Computed properties of HgZn3SSe3 (Cm)

The starting structure is that of ZnSe (F-43m), with 1/4 of the Zn replaced by Hg and 1/4 of the Se replaced by S in one ordered arrangement.

Structure relaxed by r2SCAN in the program VASP. Also run on that structure: the hybrid HSE06 (VASP). Relaxed separately: PBEsol (VASP) and the machine-learned potential PET-OMat-S.

Computing times, on virtual CPUs of a shared Intel Xeon server
Method | k-points | One run
r2SCAN (VASP) | 7×7×4 | not given
r2SCAN (GPAW) | 7×7×4 | 9.1 min on 8 CPUs
PBEsol (VASP) | 7×7×4 | not given
TASK (GPAW) | 7×7×4 | 12 min on 6 CPUs
MS1 (VASP) | 7×7×4 | not given
HSE06 (VASP) | 4×4×2 | not given
PET-OMat-S | n/a | under 1 s on 1 CPU
One run is the wall time to compute the 8-atom cell from scratch, at fixed geometry with those k-points, plus any analysis of its bands, orbitals and charges, which differs between methods.

Spin-orbit coupling is left out of the properties listed below, though the crystal holds Hg. The formation energy's elemental references include the S8 molecule.

Property | r2SCAN | HSE06 | PBEsol | PET-OMat-S
Band gap (eV) | 1.02 | 1.59 | 0.53 | n/a
Formation energy (eV/atom) | −0.700 | n/a | −0.559 | −0.580
Volume per atom (Å³) | 23.42 | n/a | 23.03 | 24.32
Bulk modulus (GPa) | n/a | n/a | n/a | 54
Harmonic-mean electron mass (m_e) | 0.105 | n/a | 0.064 | n/a
Harmonic-mean hole mass (m_e) | 0.26 | n/a | 0.16 | n/a

In r2SCAN the gap is direct; the valence edge is mainly Se p; the conduction edge is mainly Zn s, Se s and Hg s.

At 0 K, PET-OMat-S finds no imaginary vibration in a supercell of 64 atoms.

The crystal is monoclinic (Cm). Its primitive cell in POSCAR format:
HgZn3SSe3
1.0
-5.8512 -3.8563 0.0003
-7.0077 -0.0013 0.0003
1.1662 0.3499 -6.9341
S Zn Se Hg
1 3 3 1
Direct
0.8139 0.8139 0.9181
0.9908 0.9908 0.9892
0.5059 0.5059 0.5079
0.2548 0.2548 0.7619
0.547 0.547 0.1797
0.0685 0.0685 0.6941
0.3218 0.3218 0.4618
0.7472 0.7472 0.2373

Hg has 1 S at 2.56 and 3 Se at 2.65 Å.